Relaxed structures: LiH2N

In LiH2N at 2 GPa, every Li atom was replaced by Na, Cu or Ag. Each began in the structure of LiH2N, and the atoms and the lattice relaxed at 2 GPa within its symmetry.

LiH2N (I-4), at 2 GPa, relaxed in r2SCAN (VASP):
{"group": "I-4", "cell": {"a": 4.809, "c": 10.044}, "sites": [["H", "8g", 0.0696, 0.8282, 0.3735], ["H", "8g", 0.1022, 0.2319, 0.193], ["Li", "2a", 0, 0, 0], ["Li", "2d", 0, 0.5, 0.75], ["Li", "4f", 0, 0.5, 0.507], ["N", "8g", 0.2366, 0.7556, 0.8825]]}

NaH2N (I-4), at 2 GPa, relaxed in r2SCAN (VASP):
{"group": "I-4", "cell": {"a": 5.665, "c": 10.879}, "sites": [["H", "8g", 0.12, 0.8615, 0.3716], ["H", "8g", 0.1489, 0.2526, 0.1981], ["N", "8g", 0.2381, 0.7495, 0.8796], ["Na", "2a", 0, 0, 0], ["Na", "2d", 0, 0.5, 0.75], ["Na", "4f", 0, 0.5, 0.0077]]}

NaH2N (I-4), at 2 GPa, relaxed in PBEsol (VASP):
{"group": "I-4", "cell": {"a": 5.658, "c": 10.918}, "sites": [["H", "8g", 0.1155, 0.862, 0.3714], ["H", "8g", 0.1482, 0.255, 0.1994], ["N", "8g", 0.2408, 0.7496, 0.8788], ["Na", "2a", 0, 0, 0], ["Na", "2d", 0, 0.5, 0.75], ["Na", "4f", 0, 0.5, 0.0071]]}

CuH2N (I-4), at 2 GPa, relaxed in r2SCAN (VASP):
{"group": "I-4", "cell": {"a": 4.662, "c": 14.3}, "sites": [["Cu", "2a", 0, 0, 0], ["Cu", "2d", 0, 0.5, 0.75], ["Cu", "4f", 0, 0.5, 0.5935], ["H", "8g", 0.0344, 0.7572, 0.4141], ["H", "8g", 0.0806, 0.2549, 0.1555], ["N", "8g", 0.2034, 0.2563, 0.0965]]}

CuH2N (I-4), at 2 GPa, relaxed in PBEsol (VASP):
{"group": "I-4", "cell": {"a": 4.609, "c": 14.19}, "sites": [["Cu", "2a", 0, 0, 0], ["Cu", "2d", 0, 0.5, 0.75], ["Cu", "4f", 0, 0.5, 0.5924], ["H", "8g", 0.0273, 0.7543, 0.4137], ["H", "8g", 0.0767, 0.2526, 0.1569], ["N", "8g", 0.2016, 0.2579, 0.0968]]}

AgH2N (I-4), at 2 GPa, relaxed in r2SCAN (VASP):
{"group": "I-4", "cell": {"a": 5.298, "c": 11.703}, "sites": [["Ag", "2a", 0, 0, 0], ["Ag", "2d", 0, 0.5, 0.75], ["Ag", "4f", 0, 0.5, 0.5176], ["H", "8g", 0.0476, 0.8139, 0.3587], ["H", "8g", 0.0931, 0.2724, 0.1932], ["N", "8g", 0.2239, 0.7376, 0.3642]]}

AgH2N (I-4), at 2 GPa, relaxed in PBEsol (VASP):
{"group": "I-4", "cell": {"a": 5.186, "c": 11.738}, "sites": [["Ag", "2a", 0, 0, 0], ["Ag", "2d", 0, 0.5, 0.75], ["Ag", "4f", 0, 0.5, 0.5217], ["H", "8g", 0.0394, 0.8035, 0.359], ["H", "8g", 0.0762, 0.2675, 0.1906], ["N", "8g", 0.2258, 0.7351, 0.362]]}
